Relaxed structures: YScRh2Te2

In YScRh2Te2, every Y atom was replaced by La, Er, Yb or Lu. Each began in the structure of YScRh2Te2, and the atoms and the lattice relaxed within its symmetry.

YScRh2Te2 (P-4m2), relaxed in LDA (GPAW):
{"group": "P-4m2", "cell": {"a": 4.444, "c": 6.288}, "sites": [["Rh", "2g", 0, 0.5, 0.2385], ["Sc", "1a", 0, 0, 0], ["Te", "1b", 0.5, 0.5, 0], ["Te", "1d", 0, 0, 0.5], ["Y", "1c", 0.5, 0.5, 0.5]]}

YScRh2Te2 (P-4m2), relaxed in SCAN+rVV10 (VASP):
{"group": "P-4m2", "cell": {"a": 4.485, "c": 6.349}, "sites": [["Rh", "2g", 0, 0.5, 0.2388], ["Sc", "1a", 0, 0, 0], ["Te", "1b", 0.5, 0.5, 0], ["Te", "1d", 0, 0, 0.5], ["Y", "1c", 0.5, 0.5, 0.5]]}

YScRh2Te2 (P-4m2), relaxed in MS2 (GPAW):
{"group": "P-4m2", "cell": {"a": 4.496, "c": 6.36}, "sites": [["Rh", "2g", 0, 0.5, 0.2386], ["Sc", "1a", 0, 0, 0], ["Te", "1b", 0.5, 0.5, 0], ["Te", "1d", 0, 0, 0.5], ["Y", "1c", 0.5, 0.5, 0.5]]}

YScRh2Te2 (P-4m2), relaxed in SCAN0 (VASP):
{"group": "P-4m2", "cell": {"a": 4.475, "c": 6.34}, "sites": [["Rh", "2g", 0, 0.5, 0.2379], ["Sc", "1a", 0, 0, 0], ["Te", "1b", 0.5, 0.5, 0], ["Te", "1d", 0, 0, 0.5], ["Y", "1c", 0.5, 0.5, 0.5]]}

LaScRh2Te2 (P-4m2), relaxed in PBEsol (VASP):
{"group": "P-4m2", "cell": {"a": 4.568, "c": 6.474}, "sites": [["La", "1c", 0.5, 0.5, 0.5], ["Rh", "2g", 0, 0.5, 0.2279], ["Sc", "1a", 0, 0, 0], ["Te", "1b", 0.5, 0.5, 0], ["Te", "1d", 0, 0, 0.5]]}

LaScRh2Te2 (P-4m2), relaxed in SCAN+rVV10 (VASP):
{"group": "P-4m2", "cell": {"a": 4.577, "c": 6.489}, "sites": [["La", "1c", 0.5, 0.5, 0.5], ["Rh", "2g", 0, 0.5, 0.2241], ["Sc", "1a", 0, 0, 0], ["Te", "1b", 0.5, 0.5, 0], ["Te", "1d", 0, 0, 0.5]]}

LaScRh2Te2 (P-4m2), relaxed in SCAN0 (VASP):
{"group": "P-4m2", "cell": {"a": 4.572, "c": 6.483}, "sites": [["La", "1c", 0.5, 0.5, 0.5], ["Rh", "2g", 0, 0.5, 0.2237], ["Sc", "1a", 0, 0, 0], ["Te", "1b", 0.5, 0.5, 0], ["Te", "1d", 0, 0, 0.5]]}

YbScRh2Te2 (P-4m2), relaxed in PBEsol (VASP):
{"group": "P-4m2", "cell": {"a": 4.46, "c": 6.323}, "sites": [["Rh", "2g", 0, 0.5, 0.2335], ["Sc", "1a", 0, 0, 0], ["Te", "1b", 0.5, 0.5, 0], ["Te", "1d", 0, 0, 0.5], ["Yb", "1c", 0.5, 0.5, 0.5]]}

YbScRh2Te2 (P-4m2), relaxed in SCAN+rVV10 (VASP):
{"group": "P-4m2", "cell": {"a": 4.446, "c": 6.324}, "sites": [["Rh", "2g", 0, 0.5, 0.2336], ["Sc", "1a", 0, 0, 0], ["Te", "1b", 0.5, 0.5, 0], ["Te", "1d", 0, 0, 0.5], ["Yb", "1c", 0.5, 0.5, 0.5]]}

LuScRh2Te2 (P-4m2), relaxed in PBEsol (VASP):
{"group": "P-4m2", "cell": {"a": 4.456, "c": 6.301}, "sites": [["Lu", "1c", 0.5, 0.5, 0.5], ["Rh", "2g", 0, 0.5, 0.2428], ["Sc", "1a", 0, 0, 0], ["Te", "1b", 0.5, 0.5, 0], ["Te", "1d", 0, 0, 0.5]]}

LuScRh2Te2 (P-4m2), relaxed in LDA (GPAW):
{"group": "P-4m2", "cell": {"a": 4.416, "c": 6.244}, "sites": [["Lu", "1c", 0.5, 0.5, 0.5], ["Rh", "2g", 0, 0.5, 0.2428], ["Sc", "1a", 0, 0, 0], ["Te", "1b", 0.5, 0.5, 0], ["Te", "1d", 0, 0, 0.5]]}

LuScRh2Te2 (P-4m2), relaxed in SCAN+rVV10 (VASP):
{"group": "P-4m2", "cell": {"a": 4.448, "c": 6.287}, "sites": [["Lu", "1c", 0.5, 0.5, 0.5], ["Rh", "2g", 0, 0.5, 0.2436], ["Sc", "1a", 0, 0, 0], ["Te", "1b", 0.5, 0.5, 0], ["Te", "1d", 0, 0, 0.5]]}

LuScRh2Te2 (P-4m2), relaxed in MS2 (GPAW):
{"group": "P-4m2", "cell": {"a": 4.46, "c": 6.306}, "sites": [["Lu", "1c", 0.5, 0.5, 0.5], ["Rh", "2g", 0, 0.5, 0.2443], ["Sc", "1a", 0, 0, 0], ["Te", "1b", 0.5, 0.5, 0], ["Te", "1d", 0, 0, 0.5]]}

LuScRh2Te2 (P-4m2), relaxed in SCAN0 (VASP):
{"group": "P-4m2", "cell": {"a": 4.446, "c": 6.286}, "sites": [["Lu", "1c", 0.5, 0.5, 0.5], ["Rh", "2g", 0, 0.5, 0.2427], ["Sc", "1a", 0, 0, 0], ["Te", "1b", 0.5, 0.5, 0], ["Te", "1d", 0, 0, 0.5]]}
